Cubic Al2CO from first principles

This crystal was built from Al2CS (R3m; itself made from GaSb by substitution) by replacing S by O, then rearranging the C and O atoms into a pattern of space group F-43m.

How was it computed?
Structure relaxed by PBE+D3(BJ) in the program Quantum ESPRESSO. Also run on that structure: the hybrid HSEsol (VASP). Relaxed separately: the machine-learned potential SevenNet-l3i5+D3(BJ).

Computing times, on virtual CPUs of a shared server
Method | k-points | One run
PBE+D3(BJ) (Quantum ESPRESSO) | 5×5×5 | 99 s on 1 CPU
r2SCAN (VASP) | 5×5×5 | not given
HSEsol (VASP) | 3×3×3 | not given
SevenNet-l3i5+D3(BJ) | n/a | 1.9 s on 1 CPU
One run is the wall time to compute the 16-atom cell from scratch, at fixed geometry with those k-points, plus any analysis of its bands, orbitals and charges, which differs between methods.

The formation energy's elemental references include diamond-cubic C.

What does the calculation predict?
Property | PBE+D3(BJ) | HSEsol | SevenNet-l3i5+D3(BJ)
Band gap (eV) | 0.00 | 0.60 | n/a
Formation energy (eV/atom) | −1.090 | n/a | −1.150
Volume per atom (Å³) | 11.50 | n/a | 11.43
Bulk modulus (GPa) | n/a | n/a | 151

It has no band gap in PBE+D3(BJ).

What is known of its stability?
At 0 K, SevenNet-l3i5+D3(BJ) finds no imaginary vibration at the zone centre. In PBE+D3(BJ) another ordering, of space group P-4m2, lies 177 meV/atom lower.

Where are the atoms?
data_Al2CO
_symmetry_space_group_name_H-M 'F-43m'
_symmetry_Int_Tables_number 216
_cell_length_a 9.028
_cell_length_b 9.028
_cell_length_c 9.028
_cell_angle_alpha 90
_cell_angle_beta 90
_cell_angle_gamma 90
loop_
_atom_site_label
_atom_site_fract_x
_atom_site_fract_y
_atom_site_fract_z
C1 0.1275 0.1275 0.6275
O1 0.1276 0.1276 0.1276
Al1 0 0 0.2657
Al2 0.25 0.25 0.25
Al3 0.25 0.25 0.75